Relaxed structures: LiRuO3

Films of LiRuO3 with (11-20) faces were cut to different thicknesses. Each has the bulk's composition, and bare surfaces. Indices refer to the conventional cell of the ordered crystal (R-3c). The in-plane lattice was held at the bulk's, and all atoms relaxed.

The (11-20) surface of LiRuO3 (R-3c), 5.1 Å film, relaxed in r2SCAN:
20
Lattice="7.2712 -0.0151 0 -0.201 5.212 0 0 0 17.4187" pbc="T T F"
O 6.822 1.039 6.509
O 3.884 4.151 6.509
O 1.717 2.602 6.901
Li 1.818 -0.004 7.04
Li 5.453 -0.011 7.313
Ru -0.062 2.402 7.583
Ru 3.497 2.803 7.583
O 5.353 2.595 8.148
O 3.109 0.958 8.209
O 0.325 4.247 8.209
O 0.426 1.641 9.209
O 3.009 3.564 9.209
O 5.453 -0.011 9.271
Ru 3.597 0.197 9.836
Ru -0.163 5.008 9.836
Li 5.353 2.595 10.106
Li 1.717 2.602 10.379
O 1.818 -0.004 10.517
O 3.984 1.545 10.91
O 6.722 3.645 10.91

The (11-20) surface of LiRuO3 (R-3c), 5.1 Å film, relaxed in PBEsol:
20
Lattice="7.2555 0 0 -0.1898 5.1936 0 0 0 17.4187" pbc="T T F"
O 6.859 1.004 6.522
O 3.834 4.189 6.522
O 1.719 2.597 6.901
Li 1.814 0 7.016
Li 5.442 0 7.316
Ru -0.048 2.381 7.587
Ru 3.486 2.813 7.587
O 5.347 2.597 8.101
O 3.1 0.972 8.206
O 0.338 4.222 8.206
O 0.433 1.625 9.213
O 3.005 3.569 9.213
O 5.442 0 9.318
Ru 3.581 0.216 9.831
Ru -0.143 4.978 9.831
Li 5.347 2.597 10.103
Li 1.719 2.597 10.403
O 1.814 0 10.518
O 3.929 1.592 10.896
O 6.764 3.601 10.896

The (11-20) surface of LiRuO3 (R-3c), 7.6 Å film, relaxed in r2SCAN:
30
Lattice="7.2712 -0.0151 0 -0.201 5.212 0 0 0 19.9502" pbc="T T F"
O 6.552 1.596 6.228
O 4.153 3.593 6.228
O 1.717 2.602 7.035
Li 1.818 -0.004 7.444
Li 5.453 -0.011 7.432
Ru 3.557 2.639 7.52
Ru 7.149 2.55 7.52
O 3.47 0.762 8.006
O -0.035 4.442 8.006
O 5.353 2.595 8.254
O 0.336 1.721 9.092
O 3.099 3.483 9.092
O 5.453 -0.011 9.721
Li 1.717 2.602 9.925
Ru 0 0 9.975
Ru 3.636 -0.008 9.975
Li 5.353 2.595 10.026
O 1.818 -0.004 10.229
O 3.971 1.713 10.859
O 6.734 3.476 10.859
O 1.717 2.602 11.696
O 7.105 0.755 11.944
O 3.6 4.434 11.944
Ru -0.079 2.647 12.43
Ru 3.513 2.558 12.43
Li 1.818 -0.004 12.518
Li 5.453 -0.011 12.506
O 5.353 2.595 12.916
O 2.917 1.604 13.722
O 0.518 3.601 13.722

The (11-20) surface of LiRuO3 (R-3c), 7.6 Å film, relaxed in PBEsol:
30
Lattice="7.2555 0 0 -0.1898 5.1936 0 0 0 19.9502" pbc="T T F"
O 6.543 1.487 6.257
O 4.15 3.707 6.257
O 1.719 2.597 6.999
Li 1.814 0 7.347
Li 5.442 0 7.388
Ru 7.157 2.502 7.522
Ru 3.537 2.692 7.522
O 3.284 0.85 8.159
O 5.347 2.597 8.202
O 0.154 4.344 8.159
O 0.32 1.703 9.141
O 3.118 3.49 9.141
O 5.442 0 9.471
Ru 0 0 9.975
Ru 3.628 0 9.975
Li 1.719 2.597 9.956
Li 5.347 2.597 9.994
O 1.814 0 10.479
O 3.948 1.703 10.809
O 6.746 3.49 10.809
O 1.719 2.597 11.748
O 6.911 0.85 11.791
O 3.782 4.344 11.791
Ru 3.529 2.502 12.428
Ru -0.091 2.692 12.428
Li 1.814 0 12.562
Li 5.442 0 12.603
O 5.347 2.597 12.951
O 2.915 1.487 13.693
O 0.523 3.707 13.693

The (11-20) surface of LiRuO3 (R-3c), 10.1 Å film, relaxed in r2SCAN:
40
Lattice="7.2712 -0.0151 0 -0.201 5.212 0 0 0 22.4816" pbc="T T F"
O 6.552 1.643 6.232
O 4.154 3.546 6.232
O 1.717 2.602 6.996
Li 1.818 -0.004 7.426
Li 5.453 -0.011 7.445
Ru 3.543 2.63 7.537
Ru 7.163 2.559 7.537
O 3.468 0.778 7.941
O -0.033 4.426 7.941
O 5.353 2.595 8.295
O 0.435 1.691 9.042
O 3 3.514 9.042
O 5.453 -0.011 9.503
Ru 3.657 0.008 9.968
Ru 7.048 5.182 9.968
Li 5.353 2.595 10.098
Li 1.717 2.602 10.191
O 1.818 -0.004 10.289
O 3.875 1.752 10.813
O 6.831 3.437 10.813
O 6.931 0.831 11.668
O 3.775 4.358 11.668
O 1.717 2.602 12.193
Li 1.818 -0.004 12.29
Li 5.453 -0.011 12.383
Ru 3.557 2.614 12.514
Ru 7.149 2.576 12.514
O 5.353 2.595 12.978
O 3.1 0.908 13.44
O 0.334 4.297 13.44
O 5.453 -0.011 14.187
O 0.067 1.82 14.541
O 3.367 3.384 14.541
Ru 3.643 0.024 14.945
Ru 7.063 5.165 14.945
Li 5.353 2.595 15.037
Li 1.717 2.602 15.056
O 1.818 -0.004 15.486
O 4.254 0.94 16.249
O 6.452 4.249 16.249

The (11-20) surface of LiRuO3 (R-3c), 10.1 Å film, relaxed in PBEsol:
40
Lattice="7.2555 0 0 -0.1898 5.1936 0 0 0 22.4816" pbc="T T F"
O 6.552 1.647 6.226
O 4.142 3.546 6.226
O 1.719 2.597 7.03
Li 1.814 0 7.44
Li 5.442 0 7.445
Ru 3.538 2.632 7.548
Ru 7.155 2.562 7.548
O 3.447 0.772 7.987
O -0.009 4.422 7.987
O 5.347 2.597 8.277
O 0.405 1.692 9.076
O 3.033 3.502 9.076
O 5.442 0 9.51
Ru 3.648 0.017 9.967
Ru 7.046 5.177 9.967
Li 5.347 2.597 10.089
Li 1.719 2.597 10.198
O 1.814 0 10.288
O 3.863 1.752 10.807
O 6.83 3.441 10.807
O 6.925 0.844 11.675
O 3.768 4.349 11.675
O 1.719 2.597 12.194
Li 1.814 0 12.283
Li 5.442 0 12.393
Ru 3.553 2.614 12.514
Ru 7.141 2.58 12.514
O 5.347 2.597 12.972
O 3.128 0.905 13.406
O 0.31 4.288 13.406
O 5.442 0 14.205
O 0.086 1.825 14.495
O 3.352 3.369 14.495
Ru 3.633 0.035 14.934
Ru 7.06 5.159 14.934
Li 1.719 2.597 15.041
Li 5.347 2.597 15.036
O 1.814 0 15.452
O 4.236 0.95 16.255
O 6.457 4.244 16.255
